Relaxed structures: GaAl3P3As

In GaAl3P3As, a fraction x of the Ga atoms was replaced by In. Every composition used one cell of 16 atoms with 2 of these sites, and the atoms and the lattice relaxed.

GaAl3P3As (Cm), relaxed in PBEsol (VASP):
{"group": "Cm", "cell": {"a": 6.751, "b": 3.9, "c": 12.939, "beta": 100.03}, "sites": [["Al", "2a", 0.2493, 0, 0.7478], ["Al", "2a", 0.2521, 0.5, 0.2562], ["Al", "2a", 0.4981, 0.5, 0.9941], ["As", "2a", 0.1878, 0.5, 0.0636], ["Ga", "2a", 0.0005, 0.5, 0.5017], ["P", "2a", 0.1873, 0, 0.5621], ["P", "2a", 0.4361, 0.5, 0.8082], ["P", "2a", 0.4387, 0, 0.3163]]}

InAl3P3As (Cm), relaxed in PBEsol (VASP):
{"group": "Cm", "cell": {"a": 6.885, "b": 3.976, "c": 13.198, "beta": 100.03}, "sites": [["Al", "2a", 0.2496, 0.5, 0.2487], ["Al", "2a", 0.2519, 0, 0.7556], ["Al", "2a", 0.4982, 0.5, 0.9945], ["As", "2a", 0.1865, 0.5, 0.0596], ["In", "2a", 0.0001, 0.5, 0.5004], ["P", "2a", 0.1915, 0, 0.5745], ["P", "2a", 0.4349, 0, 0.3046], ["P", "2a", 0.4373, 0.5, 0.812]]}
